Relaxed structures: MgCl2

In MgCl2, one Mg atom in 9 was replaced by Ga, Ag or Au. All runs used one cell of 27 atoms, in which the atoms and the lattice relaxed.

Ga substituting for Mg in MgCl2 (P-3m1), 1 in 9, spin-polarized, relaxed in PBE+D3(BJ) (VASP):
{"group": "R-3m", "cell": {"a": 10.898, "c": 17.516}, "sites": [["Cl", "18h", 0.1025, 0.5513, 0.5864], ["Cl", "18h", 0.1109, 0.2217, 0.2552], ["Cl", "18h", 0.111, 0.5555, 0.2547], ["Ga", "3a", 0, 0, 0], ["Mg", "6c", 0, 0, 0.334], ["Mg", "18f", 0, 0.3346, 0]]}

Ag substituting for Mg in MgCl2 (P-3m1), 1 in 9, spin-polarized, relaxed in PBE+D3(BJ) (VASP):
{"group": "R-3m", "cell": {"a": 10.888, "c": 17.343}, "sites": [["Ag", "3a", 0, 0, 0], ["Cl", "18h", 0.1019, 0.5509, 0.5851], ["Cl", "18h", 0.1109, 0.2217, 0.2545], ["Cl", "18h", 0.111, 0.5555, 0.254], ["Mg", "6c", 0, 0, 0.334], ["Mg", "18f", 0, 0.3343, 0]]}

Au substituting for Mg in MgCl2 (P-3m1), 1 in 9, spin-polarized, relaxed in PBE+D3(BJ) (VASP):
{"group": "P-1", "cell": {"a": 8.512, "b": 8.513, "c": 8.828, "alpha": 78.43, "beta": 78.46, "gamma": 78.71}, "sites": [["Au", "1c", 0, 0.5, 0], ["Cl", "2i", 0.0292, 0.1979, 0.0425], ["Cl", "2i", 0.0326, 0.8731, 0.3623], ["Cl", "2i", 0.0366, 0.5365, 0.6667], ["Cl", "2i", 0.3027, 0.4708, 0.9574], ["Cl", "2i", 0.3029, 0.8029, 0.6243], ["Cl", "2i", 0.3051, 0.1389, 0.2928], ["Cl", "2i", 0.3612, 0.195, 0.7072], ["Cl", "2i", 0.364, 0.8644, 0.0374], ["Cl", "2i", 0.3728, 0.5327, 0.3624], ["Mg", "2i", 0.0006, 0.1727, 0.3434], ["Mg", "2i", 0.3274, 0.4994, 0.6567], ["Mg", "2i", 0.3344, 0.166, 0], ["Mg", "2i", 0.3353, 0.8354, 0.3322]]}
